Relaxed structures: Nb2Mo2S5Se3

Biaxial strain was applied to Nb2Mo2S5Se3 in the (0001) plane. Positive strain is tensile. The atoms and the rest of the lattice relaxed, so that the only stress is the imposed one.

Nb2Mo2S5Se3 (P3m1), relaxed in r2SCAN+D3(BJ) (VASP):
{"group": "P3m1", "cell": {"a": 3.292, "c": 25.009}, "sites": [["Mo", "1b", "1/3", "2/3", 0.1222], ["Mo", "1b", "1/3", "2/3", 0.6261], ["Nb", "1a", 0, 0, 0.3741], ["Nb", "1a", 0, 0, 0.8803], ["S", "1a", 0, 0, 0.0616], ["S", "1a", 0, 0, 0.1828], ["S", "1a", 0, 0, 0.5655], ["S", "1a", 0, 0, 0.6868], ["S", "1b", "1/3", "2/3", 0.9417], ["Se", "1b", "1/3", "2/3", 0.3053], ["Se", "1b", "1/3", "2/3", 0.4429], ["Se", "1b", "1/3", "2/3", 0.8106]]}

Nb2Mo2S5Se3 (P3m1), +0.8% biaxial strain in the (0001) plane, relaxed in r2SCAN+D3(BJ) (VASP):
{"group": "P3m1", "cell": {"a": 3.318, "c": 24.946}, "sites": [["Mo", "1b", "1/3", "2/3", 0.1222], ["Mo", "1b", "1/3", "2/3", 0.6262], ["Nb", "1a", 0, 0, 0.3741], ["Nb", "1a", 0, 0, 0.8802], ["S", "1a", 0, 0, 0.0617], ["S", "1a", 0, 0, 0.1826], ["S", "1a", 0, 0, 0.5657], ["S", "1a", 0, 0, 0.6867], ["S", "1b", "1/3", "2/3", 0.9414], ["Se", "1b", "1/3", "2/3", 0.3056], ["Se", "1b", "1/3", "2/3", 0.4427], ["Se", "1b", "1/3", "2/3", 0.8108]]}

Nb2Mo2S5Se3 (P3m1), +0.8% biaxial strain in the (0001) plane, relaxed in PBE+D3(BJ) (VASP):
{"group": "P3m1", "cell": {"a": 3.289, "c": 24.451}, "sites": [["Mo", "1b", "1/3", "2/3", 0.1223], ["Mo", "1b", "1/3", "2/3", 0.6262], ["Nb", "1a", 0, 0, 0.3742], ["Nb", "1a", 0, 0, 0.8802], ["S", "1a", 0, 0, 0.0601], ["S", "1a", 0, 0, 0.1844], ["S", "1a", 0, 0, 0.5641], ["S", "1a", 0, 0, 0.6884], ["S", "1b", "1/3", "2/3", 0.9433], ["Se", "1b", "1/3", "2/3", 0.3033], ["Se", "1b", "1/3", "2/3", 0.4451], ["Se", "1b", "1/3", "2/3", 0.8085]]}

Nb2Mo2S5Se3 (P3m1), +1.6% biaxial strain in the (0001) plane, relaxed in r2SCAN+D3(BJ) (VASP):
{"group": "P3m1", "cell": {"a": 3.344, "c": 24.881}, "sites": [["Mo", "1b", "1/3", "2/3", 0.1222], ["Mo", "1b", "1/3", "2/3", 0.6262], ["Nb", "1a", 0, 0, 0.3742], ["Nb", "1a", 0, 0, 0.8802], ["S", "1a", 0, 0, 0.0619], ["S", "1a", 0, 0, 0.1825], ["S", "1a", 0, 0, 0.5659], ["S", "1a", 0, 0, 0.6866], ["S", "1b", "1/3", "2/3", 0.9411], ["Se", "1b", "1/3", "2/3", 0.3058], ["Se", "1b", "1/3", "2/3", 0.4425], ["Se", "1b", "1/3", "2/3", 0.8109]]}

Nb2Mo2S5Se3 (P3m1), +1.6% biaxial strain in the (0001) plane, relaxed in PBE+D3(BJ) (VASP):
{"group": "P3m1", "cell": {"a": 3.315, "c": 24.382}, "sites": [["Mo", "1b", "1/3", "2/3", 0.1223], ["Mo", "1b", "1/3", "2/3", 0.6263], ["Nb", "1a", 0, 0, 0.3742], ["Nb", "1a", 0, 0, 0.8801], ["S", "1a", 0, 0, 0.0603], ["S", "1a", 0, 0, 0.1843], ["S", "1a", 0, 0, 0.5643], ["S", "1a", 0, 0, 0.6884], ["S", "1b", "1/3", "2/3", 0.9429], ["Se", "1b", "1/3", "2/3", 0.3036], ["Se", "1b", "1/3", "2/3", 0.4449], ["Se", "1b", "1/3", "2/3", 0.8085]]}

Nb2Mo2S5Se3 (P3m1), +2.4% biaxial strain in the (0001) plane, relaxed in r2SCAN+D3(BJ) (VASP):
{"group": "P3m1", "cell": {"a": 3.371, "c": 24.813}, "sites": [["Mo", "1b", "1/3", "2/3", 0.1223], ["Mo", "1b", "1/3", "2/3", 0.6262], ["Nb", "1a", 0, 0, 0.3742], ["Nb", "1a", 0, 0, 0.8801], ["S", "1a", 0, 0, 0.062], ["S", "1a", 0, 0, 0.1824], ["S", "1a", 0, 0, 0.566], ["S", "1a", 0, 0, 0.6865], ["S", "1b", "1/3", "2/3", 0.9408], ["Se", "1b", "1/3", "2/3", 0.3061], ["Se", "1b", "1/3", "2/3", 0.4424], ["Se", "1b", "1/3", "2/3", 0.8109]]}

Nb2Mo2S5Se3 (P3m1), +2.4% biaxial strain in the (0001) plane, relaxed in PBE+D3(BJ) (VASP):
{"group": "P3m1", "cell": {"a": 3.341, "c": 24.322}, "sites": [["Mo", "1b", "1/3", "2/3", 0.1224], ["Mo", "1b", "1/3", "2/3", 0.6263], ["Nb", "1a", 0, 0, 0.3743], ["Nb", "1a", 0, 0, 0.88], ["S", "1a", 0, 0, 0.0605], ["S", "1a", 0, 0, 0.1842], ["S", "1a", 0, 0, 0.5645], ["S", "1a", 0, 0, 0.6882], ["S", "1b", "1/3", "2/3", 0.9426], ["Se", "1b", "1/3", "2/3", 0.3038], ["Se", "1b", "1/3", "2/3", 0.4447], ["Se", "1b", "1/3", "2/3", 0.8087]]}

Nb2Mo2S5Se3 (P3m1), +2.4% biaxial strain in the (0001) plane, other dimensions held, relaxed in r2SCAN+D3(BJ) (VASP):
{"group": "P3m1", "cell": {"a": 3.371, "c": 25.012}, "sites": [["Mo", "1b", "1/3", "2/3", 0.1222], ["Mo", "1b", "1/3", "2/3", 0.6263], ["Nb", "1a", 0, 0, 0.3741], ["Nb", "1a", 0, 0, 0.8802], ["S", "1a", 0, 0, 0.0624], ["S", "1a", 0, 0, 0.1819], ["S", "1a", 0, 0, 0.5665], ["S", "1a", 0, 0, 0.6861], ["S", "1b", "1/3", "2/3", 0.9405], ["Se", "1b", "1/3", "2/3", 0.3065], ["Se", "1b", "1/3", "2/3", 0.4418], ["Se", "1b", "1/3", "2/3", 0.8115]]}

Nb2Mo2S5Se3 (P3m1), +2.4% biaxial strain in the (0001) plane, other dimensions held, relaxed in PBE+D3(BJ) (VASP):
{"group": "P3m1", "cell": {"a": 3.341, "c": 24.515}, "sites": [["Mo", "1b", "1/3", "2/3", 0.1223], ["Mo", "1b", "1/3", "2/3", 0.6262], ["Nb", "1a", 0, 0, 0.3743], ["Nb", "1a", 0, 0, 0.8801], ["S", "1a", 0, 0, 0.0609], ["S", "1a", 0, 0, 0.1837], ["S", "1a", 0, 0, 0.5648], ["S", "1a", 0, 0, 0.6877], ["S", "1b", "1/3", "2/3", 0.9422], ["Se", "1b", "1/3", "2/3", 0.3043], ["Se", "1b", "1/3", "2/3", 0.4442], ["Se", "1b", "1/3", "2/3", 0.8092]]}
